Orthorhombic CdPb3SSe3 from first principles

CdPb3SSe3 was built from Ge4SSe3 (Cmmm; itself made from GeSe by substitution) by replacing Ge by Pb, then replacing 25% of the Pb by Cd in an ordered pattern, then rearranging the Cd and Pb atoms into a pattern of space group Imm2.

How was it computed?
Structure relaxed by r2SCAN in the program VASP. Also run on that structure: the hybrid HSE06 (VASP).

Computing times, on virtual CPUs of a shared Intel Xeon server
Method | k-points | One run
r2SCAN (VASP) | 4×4×4 | not given
rMGGAC (VASP) | 4×4×4 | not given
MS2 (GPAW) | 4×4×4 | 22 min on 8 CPUs
M06 (VASP) | 2×2×2 | not given
HSE06 (VASP) | 2×2×2 | not given
One run is the wall time to compute the 16-atom cell from scratch, at fixed geometry with those k-points, plus any analysis of its bands, orbitals and charges, which differs between methods.

Spin-orbit coupling is left out of the properties listed below, though the crystal holds Pb. The formation energy's elemental references include the S8 molecule. Optical values are for the mean permittivity over polarisations, from direct transitions, broadened by 0.1 eV or more, and lack excitons, local fields and phonons. They have a k-mesh of their own (6×6×6), which can leave them a few per cent off. For HSE06 they come from the transitions of r2SCAN, all moved by the difference between the direct gaps, which can jump by a few tenths of an eV where that gap changes its k-point or its bands. The onset of absorption is not the band gap. In tests on known crystals, it was typically 23% too low in PBEsol and 8% too low in r2SCAN, but 9% too high with the hybrid HSE06.

Where are the atoms?
The crystal is orthorhombic (Immm). Its primitive cell in POSCAR format:
CdPb3SSe3
1.0
4.2869 -5.96 4.2839
4.2869 5.96 4.2839
-4.2869 -5.96 4.2839
S Cd Pb Se
2 2 6 6
Direct
0.5 0.2295 0.7295
0.5 0.7705 0.2705
0.7219 0 0.2781
0.2781 0 0.7219
0.7591 0.5 0.7409
0.7458 0.0047 0.7505
0.7458 0.5037 0.2495
0.2409 0.5 0.2591
0.2542 0.4963 0.7505
0.2542 0.9953 0.2495
0.4868 0.7625 0.7507
0.5132 0.2375 0.2493
0.0118 0.2375 0.7507
0.9882 0.7625 0.2493
0 0.2445 0.2445
0 0.7555 0.7555

What does the calculation predict?
Property | Method and value
Band gap (eV) | r2SCAN gives 0.46, HSE06 gives 0.71
Formation energy (eV/atom) | r2SCAN gives −0.647
Volume per atom (Å³) | r2SCAN gives 27.36
Onset of strong absorption (10 per μm), in eV | r2SCAN gives 1.81, HSE06 gives 1.95

In r2SCAN the valence edge is mainly Se p and Pb s; the conduction edge is mainly Cd s and Pb p. PBEsol in the program VASP disagrees on the band gap, giving 0.00 eV. M06 typically makes a semiconductor's gap 0.5 eV too wide. The hybrid M06 in the program VASP disagrees on the band gap, giving 1.13 eV.

What is known of its stability?
At 0 K, the machine-learned potential SevenNet-l3i5 finds no imaginary vibration at the zone centre. In r2SCAN another ordering, of space group Amm2, lies 8 meV/atom lower.